Relaxed structures: Ag2S

In Ag2S, every S atom was replaced by Se or Te. Each began in the structure of Ag2S, and the atoms and the lattice relaxed within its symmetry.

Ag2Te (Cmcm), relaxed in HSE06 (VASP):
{"group": "Cmcm", "cell": {"a": 4.82, "b": 8.397, "c": 8.403}, "sites": [["Ag", "4b", 0, 0.5, 0], ["Ag", "4c", 0, 0.0333, 0.25], ["Te", "4c", 0, 0.3031, 0.75]]}
